FeNb2O6 (C2/m)

The starting structure is a calculated one from the Open Quantum Materials Database.

We optimised the atoms and lattice with plane-wave HSE06 in VASP, keeping the symmetry. We then ran SCAN+rVV10 (VASP) on the result. For comparison we relaxed it with r2SCAN (VASP) and the machine-learned potential MACE-MPA-0.

Computing times, on virtual CPUs of a shared AMD EPYC server
Method | k-points | One run
HSE06 (VASP) | 3×3×2 | not given
r2SCAN (VASP) | 10×10×6 | not given
SCAN+rVV10 (VASP) | 10×10×6 | not given
MACE-MPA-0 | n/a | under 1 s on 1 CPU
PBEsol+DMFT (w2dynamics) | 10×10×6 | 28 min on 8 CPUs
One run is the wall time to compute the 9-atom cell from scratch, at fixed geometry with those k-points, plus any analysis of its bands, orbitals and charges, which differs between methods. Semilocal runs correct the energies, forces and stresses of HSE06 (VASP) for a coarse k-mesh, and a single run's time leaves them out. DMFT's k-points and times are for primitive cells, which can have fewer atoms, and one run covers its bands and all the iterations of its loop.

SCAN+rVV10 is the meta-GGA SCAN with nonlocal correlation for dispersion forces. SCAN+rVV10 typically makes a semiconductor's gap 0.8 eV too narrow. The HSE06 k-mesh is coarse, which can put its gap about 0.1 eV off. The spins were started parallel, and another order may lie lower.

Property | Method and value
Band gap (eV) | HSE06 gives 3.09, r2SCAN gives 0.74, SCAN+rVV10 gives 1.00
Formation energy (eV/atom) | HSE06 gives −2.574, r2SCAN gives −2.590
Spin moment per atom (μB) | HSE06 gives 0.44, r2SCAN gives 0.44, SCAN+rVV10 gives 0.44
Volume per atom (Å³) | HSE06 gives 12.41, r2SCAN gives 12.34, MACE-MPA-0 gives 13.16
Bulk modulus (GPa) | MACE-MPA-0 gives 97

Dynamical mean-field theory (PBEsol+DMFT in w2dynamics; U = 7.2 eV and J = 0.82 eV on Fe d; a static U of 8 eV on O p) describes the paramagnet at 600 K. Such results depend on U and J, and a gap is typically 0.6 eV off. The paramagnet is an insulator, whose states are 91% Fe d just below the gap and 2% just above. It has a gap of about 1.9 eV and unscreened d moments of up to 3.9 μB.

At 0 K, MACE-MPA-0 finds no imaginary vibration in a supercell of 72 atoms.

The crystal is monoclinic, C2/m (No. 12), with a = 9.818 Å, b = 3.760 Å, c = 6.646 Å, β = 114.4°. Its sites are O 4i (0.017, 0, 0.709), 4i (0.305, 0, 0.434), 4i (0.655, 0, 0.099); Fe 2a (0, 0, 0); Nb 4i (0.184, 0, 0.646).